Relaxed structures: BaTiO3

A uniaxial stress strained BaTiO3 along [110]. Positive strain is tensile. The atoms and the rest of the lattice relaxed, so that the only stress is the imposed one.

BaTiO3 (P4mm), relaxed in vdW-DF-C09 (SIESTA):
{"group": "P4mm", "cell": {"a": 3.975, "c": 4.035}, "sites": [["Ba", "1b", 0.5, 0.5, 0.5792], ["O", "1a", 0, 0, 0.5568], ["O", "2c", 0, 0.5, 0.0651], ["Ti", "1a", 0, 0, 0.0939]]}

BaTiO3 (P4mm), -2.4% uniaxial strain along [110], relaxed in PBEsol (VASP) (doubtful):
{"group": "Cmm2", "cell": {"a": 5.465, "b": 5.613, "c": 4.097}, "sites": [["Ba", "2b", 0, 0.5, 0.4151], ["O", "2a", 0, 0, 0.45], ["O", "4c", 0.25, 0.25, 0.938], ["Ti", "2a", 0, 0, 0.8989]]}

BaTiO3 (P4mm), -2.4% uniaxial strain along [110], relaxed in LDA (Quantum ESPRESSO):
{"group": "Cmm2", "cell": {"a": 5.434, "b": 5.584, "c": 4.041}, "sites": [["Ba", "2b", 0, 0.5, 0.4183], ["O", "2a", 0, 0, 0.4463], ["O", "4c", 0.25, 0.25, 0.9364], ["Ti", "2a", 0, 0, 0.9027]]}

BaTiO3 (P4mm), -2.4% uniaxial strain along [110], relaxed in vdW-DF-C09 (SIESTA):
{"group": "Cmm2", "cell": {"a": 5.486, "b": 5.637, "c": 4.085}, "sites": [["Ba", "2b", 0, 0.5, 0.4186], ["O", "2a", 0, 0, 0.4468], ["O", "4c", 0.25, 0.25, 0.9365], ["Ti", "2a", 0, 0, 0.9016]]}

BaTiO3 (P4mm), -1.2% uniaxial strain along [110], relaxed in PBEsol (VASP) (doubtful):
{"group": "Cmm2", "cell": {"a": 5.532, "b": 5.606, "c": 4.065}, "sites": [["Ba", "2b", 0, 0.5, 0.4169], ["O", "2a", 0, 0, 0.4476], ["O", "4c", 0.25, 0.25, 0.937], ["Ti", "2a", 0, 0, 0.9016]]}

BaTiO3 (P4mm), -1.2% uniaxial strain along [110], relaxed in LDA (Quantum ESPRESSO):
{"group": "Cmm2", "cell": {"a": 5.501, "b": 5.576, "c": 4.012}, "sites": [["Ba", "2b", 0, 0.5, 0.4197], ["O", "2a", 0, 0, 0.444], ["O", "4c", 0.25, 0.25, 0.9354], ["Ti", "2a", 0, 0, 0.9054]]}

BaTiO3 (P4mm), -1.2% uniaxial strain along [110], relaxed in vdW-DF-C09 (SIESTA):
{"group": "Cmm2", "cell": {"a": 5.554, "b": 5.63, "c": 4.056}, "sites": [["Ba", "2b", 0, 0.5, 0.4199], ["O", "2a", 0, 0, 0.4447], ["O", "4c", 0.25, 0.25, 0.9356], ["Ti", "2a", 0, 0, 0.9042]]}

BaTiO3 (P4mm), +1.2% uniaxial strain along [110], relaxed in PBEsol (VASP) (doubtful):
{"group": "Cmm2", "cell": {"a": 5.593, "b": 5.667, "c": 4.01}, "sites": [["Ba", "2b", 0, 0.5, 0.5804], ["O", "2a", 0, 0, 0.5564], ["O", "4c", 0.25, 0.25, 0.0648], ["Ti", "2a", 0, 0, 0.0936]]}

BaTiO3 (P4mm), +1.2% uniaxial strain along [110], relaxed in LDA (Quantum ESPRESSO):
{"group": "Cmm2", "cell": {"a": 5.559, "b": 5.635, "c": 3.965}, "sites": [["Ba", "2b", 0, 0.5, 0.5781], ["O", "2a", 0, 0, 0.5597], ["O", "4c", 0.25, 0.25, 0.0662], ["Ti", "2a", 0, 0, 0.0897]]}

BaTiO3 (P4mm), +1.2% uniaxial strain along [110], relaxed in vdW-DF-C09 (SIESTA):
{"group": "Cmm2", "cell": {"a": 5.615, "b": 5.689, "c": 4.011}, "sites": [["Ba", "2b", 0, 0.5, 0.5782], ["O", "2a", 0, 0, 0.5587], ["O", "4c", 0.25, 0.25, 0.0659], ["Ti", "2a", 0, 0, 0.0913]]}

BaTiO3 (P4mm), +2.4% uniaxial strain along [110], relaxed in PBEsol (VASP) (doubtful):
{"group": "Cmm2", "cell": {"a": 5.586, "b": 5.734, "c": 3.987}, "sites": [["Ba", "2b", 0, 0.5, 0.5795], ["O", "2a", 0, 0, 0.558], ["O", "4c", 0.25, 0.25, 0.0655], ["Ti", "2a", 0, 0, 0.0916]]}

BaTiO3 (P4mm), +2.4% uniaxial strain along [110], relaxed in LDA (Quantum ESPRESSO):
{"group": "Cmm2", "cell": {"a": 5.551, "b": 5.701, "c": 3.943}, "sites": [["Ba", "2b", 0, 0.5, 0.5771], ["O", "2a", 0, 0, 0.5614], ["O", "4c", 0.25, 0.25, 0.0669], ["Ti", "2a", 0, 0, 0.0877]]}

BaTiO3 (P4mm), +2.4% uniaxial strain along [110], relaxed in vdW-DF-C09 (SIESTA):
{"group": "Cmm2", "cell": {"a": 5.609, "b": 5.756, "c": 3.989}, "sites": [["Ba", "2b", 0, 0.5, 0.5771], ["O", "2a", 0, 0, 0.5603], ["O", "4c", 0.25, 0.25, 0.0667], ["Ti", "2a", 0, 0, 0.0893]]}

BaTiO3 (P4mm), +2.4% uniaxial strain along [110], other dimensions held, relaxed in PBEsol (VASP) (doubtful):
{"group": "Cmm2", "cell": {"a": 5.599, "b": 5.734, "c": 4.037}, "sites": [["Ba", "2b", 0, 0.5, 0.5823], ["O", "2a", 0, 0, 0.5531], ["O", "4c", 0.25, 0.25, 0.064], ["Ti", "2a", 0, 0, 0.0965]]}

BaTiO3 (P4mm), +2.4% uniaxial strain along [110], other dimensions held, relaxed in LDA (Quantum ESPRESSO):
{"group": "Cmm2", "cell": {"a": 5.568, "b": 5.701, "c": 3.987}, "sites": [["Ba", "2b", 0, 0.5, 0.5795], ["O", "2a", 0, 0, 0.5568], ["O", "4c", 0.25, 0.25, 0.0655], ["Ti", "2a", 0, 0, 0.0926]]}

BaTiO3 (P4mm), +2.4% uniaxial strain along [110], other dimensions held, relaxed in vdW-DF-C09 (SIESTA):
{"group": "Cmm2", "cell": {"a": 5.621, "b": 5.756, "c": 4.035}, "sites": [["Ba", "2b", 0, 0.5, 0.5794], ["O", "2a", 0, 0, 0.5557], ["O", "4c", 0.25, 0.25, 0.0652], ["Ti", "2a", 0, 0, 0.0945]]}
